Relaxed structures: Ba4InNbO8

Biaxial strain was applied to Ba4InNbO8 in the (100) plane. Positive strain is tensile. Indices refer to the conventional cell of the ordered crystal (C2/m). On the tetragonal axes of the simpler crystal in which Nb and In aren't told apart, (100) is of the type {001}. The atoms and the rest of the lattice relaxed, so that the only stress is the imposed one.

Ba4InNbO8 (C2/m), relaxed in PBE (Quantum ESPRESSO):
{"group": "C2/m", "cell": {"a": 14.166, "b": 4.176, "c": 8.444, "beta": 107.43}, "sites": [["Ba", "4i", 0.1447, 0.5, 0.3319], ["Ba", "4i", 0.1462, 0.5, 0.8122], ["In", "2c", 0, 0, 0.5], ["Nb", "2a", 0, 0, 0], ["O", "2b", 0, 0.5, 0], ["O", "2d", 0, 0.5, 0.5], ["O", "4i", 0.0006, 0, 0.2337], ["O", "4i", 0.1485, 0, 0.0727], ["O", "4i", 0.1642, 0, 0.5876]]}

Ba4InNbO8 (C2/m), +1% biaxial strain in the (100) plane, relaxed in r2SCAN (VASP):
{"group": "C2/m", "cell": {"a": 13.981, "b": 4.184, "c": 8.444, "beta": 107.68}, "sites": [["Ba", "4i", 0.1444, 0.5, 0.332], ["Ba", "4i", 0.1461, 0.5, 0.8119], ["In", "2c", 0, 0, 0.5], ["Nb", "2a", 0, 0, 0], ["O", "2b", 0, 0.5, 0], ["O", "2d", 0, 0.5, 0.5], ["O", "4i", 0.0003, 0, 0.2332], ["O", "4i", 0.1494, 0, 0.0735], ["O", "4i", 0.1641, 0, 0.5871]]}

Ba4InNbO8 (C2/m), +1% biaxial strain in the (100) plane, relaxed in PBE (Quantum ESPRESSO):
{"group": "C2/m", "cell": {"a": 14.075, "b": 4.217, "c": 8.529, "beta": 107.73}, "sites": [["Ba", "4i", 0.1442, 0.5, 0.3314], ["Ba", "4i", 0.1457, 0.5, 0.8119], ["In", "2c", 0, 0, 0.5], ["Nb", "2a", 0, 0, 0], ["O", "2b", 0, 0.5, 0], ["O", "2d", 0, 0.5, 0.5], ["O", "4i", 0.0006, 0, 0.2324], ["O", "4i", 0.1493, 0, 0.0731], ["O", "4i", 0.164, 0, 0.5875]]}

Ba4InNbO8 (C2/m), +2% biaxial strain in the (100) plane, relaxed in r2SCAN (VASP):
{"group": "C2/m", "cell": {"a": 13.897, "b": 4.226, "c": 8.528, "beta": 107.96}, "sites": [["Ba", "4i", 0.1439, 0.5, 0.3316], ["Ba", "4i", 0.1455, 0.5, 0.8116], ["In", "2c", 0, 0, 0.5], ["Nb", "2a", 0, 0, 0], ["O", "2b", 0, 0.5, 0], ["O", "2d", 0, 0.5, 0.5], ["O", "4i", 0.0004, 0, 0.2319], ["O", "4i", 0.15, 0, 0.0738], ["O", "4i", 0.164, 0, 0.5871]]}

Ba4InNbO8 (C2/m), +2% biaxial strain in the (100) plane, relaxed in PBE (Quantum ESPRESSO):
{"group": "C2/m", "cell": {"a": 13.989, "b": 4.259, "c": 8.613, "beta": 108.02}, "sites": [["Ba", "4i", 0.1436, 0.5, 0.3309], ["Ba", "4i", 0.1452, 0.5, 0.8116], ["In", "2c", 0, 0, 0.5], ["Nb", "2a", 0, 0, 0], ["O", "2b", 0, 0.5, 0], ["O", "2d", 0, 0.5, 0.5], ["O", "4i", 0.0007, 0, 0.231], ["O", "4i", 0.15, 0, 0.0735], ["O", "4i", 0.1639, 0, 0.5876]]}

Ba4InNbO8 (C2/m), +3% biaxial strain in the (100) plane, relaxed in r2SCAN (VASP):
{"group": "C2/m", "cell": {"a": 13.82, "b": 4.267, "c": 8.612, "beta": 108.25}, "sites": [["Ba", "4i", 0.1434, 0.5, 0.3311], ["Ba", "4i", 0.1449, 0.5, 0.8113], ["In", "2c", 0, 0, 0.5], ["Nb", "2a", 0, 0, 0], ["O", "2b", 0, 0.5, 0], ["O", "2d", 0, 0.5, 0.5], ["O", "4i", 0.0005, 0, 0.2305], ["O", "4i", 0.1507, 0, 0.0741], ["O", "4i", 0.1639, 0, 0.5872]]}

Ba4InNbO8 (C2/m), +3% biaxial strain in the (100) plane, relaxed in PBE (Quantum ESPRESSO):
{"group": "C2/m", "cell": {"a": 13.908, "b": 4.301, "c": 8.698, "beta": 108.31}, "sites": [["Ba", "4i", 0.1431, 0.5, 0.3303], ["Ba", "4i", 0.1446, 0.5, 0.8113], ["In", "2c", 0, 0, 0.5], ["Nb", "2a", 0, 0, 0], ["O", "2b", 0, 0.5, 0], ["O", "2d", 0, 0.5, 0.5], ["O", "4i", 0.0006, 0, 0.2295], ["O", "4i", 0.1506, 0, 0.0741], ["O", "4i", 0.1638, 0, 0.5875]]}

Ba4InNbO8 (C2/m), +3% biaxial strain in the (100) plane, other dimensions held, relaxed in r2SCAN (VASP):
{"group": "C2/m", "cell": {"a": 14.107, "b": 4.267, "c": 8.612, "beta": 107.88}, "sites": [["Ba", "4i", 0.1438, 0.5, 0.3311], ["Ba", "4i", 0.1441, 0.5, 0.8106], ["In", "2c", 0, 0, 0.5], ["Nb", "2a", 0, 0, 0], ["O", "2b", 0, 0.5, 0], ["O", "2d", 0, 0.5, 0.5], ["O", "4i", 0.0004, 0, 0.2309], ["O", "4i", 0.1481, 0, 0.0732], ["O", "4i", 0.1627, 0, 0.5863]]}

Ba4InNbO8 (C2/m), +3% biaxial strain in the (100) plane, other dimensions held, relaxed in PBE (Quantum ESPRESSO):
{"group": "C2/m", "cell": {"a": 14.206, "b": 4.301, "c": 8.698, "beta": 107.92}, "sites": [["Ba", "4i", 0.1435, 0.5, 0.3303], ["Ba", "4i", 0.1438, 0.5, 0.8107], ["In", "2c", 0, 0, 0.5], ["Nb", "2a", 0, 0, 0], ["O", "2b", 0, 0.5, 0], ["O", "2d", 0, 0.5, 0.5], ["O", "4i", 0.0008, 0, 0.23], ["O", "4i", 0.1479, 0, 0.0726], ["O", "4i", 0.1627, 0, 0.5871]]}
